MgZnAsI (P3m1)

MgZnAsI was built from CdZnAsI (P3m1; itself made from ZnTe by substitution) by replacing Cd by Mg.

VASP relaxed the cell in PBE+D3(BJ), with PBE PAW potentials (Mg, Zn, As, I), a 450 eV cutoff, Gaussian smearing of 0.02 eV. That geometry also served for the hybrid HSE06 (VASP). A copy was also relaxed with the machine-learned potential PET-MAD-S 1.6+D3(BJ).

Computing times, on virtual CPUs of a shared server
Method | k-points | One run
PBE+D3(BJ) (VASP) | 8×8×4 | not given
r2SCAN+D3(BJ) (GPAW) | 8×8×4 | 2.3 min on 2 CPUs
HSE06 (VASP) | 4×4×2 | not given
PET-MAD-S 1.6+D3(BJ) | n/a | under 1 s on 1 CPU
One run is the wall time to compute the 4-atom cell from scratch, at fixed geometry with those k-points, plus any analysis of its bands, orbitals and charges, which differs between methods.

Spin-orbit coupling is left out of the properties listed below, though the crystal holds I. The formation energy's elemental references include the I2 molecule.

data_MgZnAsI
_symmetry_space_group_name_H-M 'P3m1'
_symmetry_Int_Tables_number 156
_cell_length_a 4.196
_cell_length_b 4.196
_cell_length_c 7.464
_cell_angle_alpha 90
_cell_angle_beta 90
_cell_angle_gamma 120
loop_
_atom_site_label
_atom_site_fract_x
_atom_site_fract_y
_atom_site_fract_z
Zn1 0.3333 0.6667 0.8986
As1 0.6667 0.3333 0.91
Mg1 0.6667 0.3333 0.5744
I1 0.3333 0.6667 0.367

Mg has 1 As at 2.50 and 3 I at 2.88 Å; Zn has 3 As at 2.42 Å.

Property | PBE+D3(BJ) | HSE06 | PET-MAD-S 1.6+D3(BJ)
Band gap (eV) | 0.55 | 1.36 | n/a
Formation energy (eV/atom) | −0.522 | n/a | −0.669
Volume per atom (Å³) | 28.46 | n/a | 28.46
Bulk modulus (GPa) | 27 | n/a | 29
Harmonic-mean electron mass (m_e) | 0.064 | n/a | n/a
Shear modulus (GPa) | 11 | n/a | 12

In PBE+D3(BJ) the gap is direct; the valence edge is mainly As p; the conduction edge is mainly As s and Zn s.

At 0 K, PBE+D3(BJ) finds no imaginary vibration at the zone centre.